Relaxed structures: PbS

A uniaxial stress strained PbS along [110]. Positive strain is tensile. The atoms and the rest of the lattice relaxed, so that the only stress is the imposed one.

PbS (Fm-3m), +1% uniaxial strain along [110], relaxed in PBEsol (VASP):
{"group": "Immm", "cell": {"a": 4.149, "b": 4.214, "c": 5.899}, "sites": [["Pb", "2a", 0, 0, 0], ["S", "2c", 0, 0, 0.5]]}

PbS (Fm-3m), +2% uniaxial strain along [110], relaxed in PBEsol (VASP):
{"group": "Immm", "cell": {"a": 4.124, "b": 4.256, "c": 5.896}, "sites": [["Pb", "2a", 0, 0, 0], ["S", "2c", 0, 0, 0.5]]}

PbS (Fm-3m), +3% uniaxial strain along [110], relaxed in PBEsol (VASP):
{"group": "Immm", "cell": {"a": 4.101, "b": 4.298, "c": 5.892}, "sites": [["Pb", "2a", 0, 0, 0], ["S", "2c", 0, 0, 0.5]]}

PbS (Fm-3m), +3% uniaxial strain along [110], other dimensions held, relaxed in PBEsol (VASP):
{"group": "Immm", "cell": {"a": 4.173, "b": 4.298, "c": 5.901}, "sites": [["Pb", "2a", 0, 0, 0], ["S", "2c", 0, 0, 0.5]]}
